Relaxed structures: La2Ni4GeSi3

One point defect at a time was put into La2Ni4GeSi3: Ge-on-Si antisite (4-fold site); La-on-Ni antisite (site 2 of 3); La vacancy. The perfect cell has 30 atoms. Its lattice was held, and the atoms relaxed.

A neutral Ge-on-Si antisite (4-fold site) in La2Ni4GeSi3 (P-4m2), 30-atom cell, relaxed in r2SCAN:
{"group": "C222", "cell": {"a": 5.808, "b": 17.424, "c": 9.678}, "sites": [["Ge", "2c", 0, 0.5, 0.5], ["Ge", "2d", 0, 0, 0.5], ["Ge", "4h", 0, 0.1682, 0.5], ["La", "4k", 0.25, 0.25, 0.2476], ["La", "8l", 0.2499, 0.0835, 0.7509], ["Ni", "2a", 0, 0, 0], ["Ni", "2b", 0, 0.5, 0], ["Ni", "4g", 0, 0.1664, 0], ["Ni", "4g", 0, 0.3336, 0], ["Ni", "4k", 0.25, 0.25, 0.6281], ["Ni", "8l", 0.2445, 0.4142, 0.3723], ["Si", "4h", 0, 0.3319, 0.5], ["Si", "4k", 0.25, 0.25, 0.8806], ["Si", "8l", 0.2497, 0.4168, 0.1201]]}

A neutral Ge-on-Si antisite (4-fold site) in La2Ni4GeSi3 (P-4m2), 30-atom cell, relaxed in PBEsol:
{"group": "C222", "cell": {"a": 5.771, "b": 17.313, "c": 9.568}, "sites": [["Ge", "2c", 0, 0.5, 0.5], ["Ge", "2d", 0, 0, 0.5], ["Ge", "4h", 0, 0.1679, 0.5], ["La", "4k", 0.25, 0.25, 0.2476], ["La", "8l", 0.2499, 0.0835, 0.7513], ["Ni", "2a", 0, 0, 0], ["Ni", "2b", 0, 0.5, 0], ["Ni", "4g", 0, 0.1665, 0], ["Ni", "4g", 0, 0.3335, 0], ["Ni", "4k", 0.25, 0.25, 0.6291], ["Ni", "8l", 0.2447, 0.4144, 0.3709], ["Si", "4h", 0, 0.332, 0.5], ["Si", "4k", 0.25, 0.25, 0.8788], ["Si", "8l", 0.2498, 0.4168, 0.1216]]}

A neutral La-on-Ni antisite (site 2 of 3) in La2Ni4GeSi3 (P-4m2), 30-atom cell, relaxed in r2SCAN:
{"group": "C222", "cell": {"a": 5.808, "b": 17.424, "c": 9.678}, "sites": [["Ge", "2c", 0, 0.5, 0.5], ["Ge", "4h", 0, 0.1704, 0.5], ["La", "2b", 0, 0.5, 0], ["La", "4k", 0.25, 0.25, 0.2483], ["La", "8l", 0.2393, 0.4148, 0.7395], ["Ni", "2a", 0, 0, 0], ["Ni", "4g", 0, 0.1663, 0], ["Ni", "4g", 0, 0.3311, 0], ["Ni", "4k", 0.25, 0.25, 0.6275], ["Ni", "8l", 0.2464, 0.085, 0.3843], ["Si", "2d", 0, 0, 0.5], ["Si", "4h", 0, 0.3297, 0.5], ["Si", "4k", 0.25, 0.25, 0.8802], ["Si", "8l", 0.2081, 0.0939, 0.1479]]}

A neutral La-on-Ni antisite (site 2 of 3) in La2Ni4GeSi3 (P-4m2), 30-atom cell, relaxed in PBEsol:
{"group": "C222", "cell": {"a": 5.771, "b": 17.313, "c": 9.568}, "sites": [["Ge", "2c", 0, 0.5, 0.5], ["Ge", "4h", 0, 0.1698, 0.5], ["La", "2b", 0, 0.5, 0], ["La", "4k", 0.25, 0.25, 0.249], ["La", "8l", 0.2389, 0.4154, 0.7408], ["Ni", "2a", 0, 0, 0], ["Ni", "4g", 0, 0.1675, 0], ["Ni", "4g", 0, 0.3323, 0], ["Ni", "4k", 0.25, 0.25, 0.6281], ["Ni", "8l", 0.2473, 0.0847, 0.3834], ["Si", "2d", 0, 0, 0.5], ["Si", "4h", 0, 0.3301, 0.5], ["Si", "4k", 0.25, 0.25, 0.8781], ["Si", "8l", 0.2081, 0.0942, 0.1475]]}

A neutral La vacancy in La2Ni4GeSi3 (P-4m2), 30-atom cell, relaxed in r2SCAN:
29
Lattice="4.107 -4.107 0 4.107 8.214 0 0 0 9.6777" pbc="T T T"
Ni 4.107 0 0.007
Ni 6.189 2.044 0.043
Ni 2.053 2.053 0.006
Ni 4.098 4.136 0.044
Ni 6.132 6.17 0.043
Ni 4.116 8.185 0.044
Si 6.16 4.107 1.14
Si 2.067 0.016 1.18
Si 6.147 -0.016 1.18
La 4.086 -2.068 2.442
La 4.128 2.068 2.442
Ni 2.031 -0.014 3.602
Ni 2.076 4.121 3.602
Ni 6.16 4.107 3.571
Si 4.107 0 4.815
Ge 2.053 2.053 4.821
Ge 6.276 2.058 4.778
Si 4.109 4.204 4.794
Ge 6.045 6.156 4.778
Si 4.105 8.117 4.794
Ni 4.071 -2.078 6.015
Ni 4.143 2.078 6.015
Ni 4.107 6.16 6.172
La 2.065 0.01 7.246
La 6.149 -0.01 7.246
La 6.16 4.107 7.242
Si 4.1 -2.059 8.555
Si 4.114 2.059 8.555
Si 4.107 6.16 8.553

A neutral La vacancy in La2Ni4GeSi3 (P-4m2), 30-atom cell, relaxed in PBEsol:
29
Lattice="4.0808 -4.0808 0 4.0808 8.1617 0 0 0 9.5675" pbc="T T T"
Ni 4.081 0 0.004
Ni 2.04 2.04 0.003
Ni 6.145 2.033 0.038
Ni 4.074 4.104 0.038
Ni 6.098 6.129 0.038
Ni 4.088 8.138 0.038
Si 6.121 4.081 1.146
Si 2.051 0.012 1.18
Si 6.11 -0.012 1.18
La 4.067 -2.049 2.404
La 4.095 2.049 2.404
Ni 6.121 4.081 3.518
Ni 2.023 -0.009 3.555
Ni 2.058 4.09 3.555
Ge 6.217 2.045 4.725
Si 4.085 4.156 4.742
Ge 6.025 6.116 4.725
Si 4.076 8.086 4.742
Si 4.081 0 4.766
Ge 2.04 2.04 4.774
Ni 4.048 -2.061 5.975
Ni 4.114 2.061 5.975
Ni 4.081 6.121 6.096
La 2.048 0.007 7.169
La 6.113 -0.007 7.169
La 6.121 4.081 7.162
Si 4.075 -2.045 8.432
Si 4.087 2.045 8.432
Si 4.081 6.121 8.443
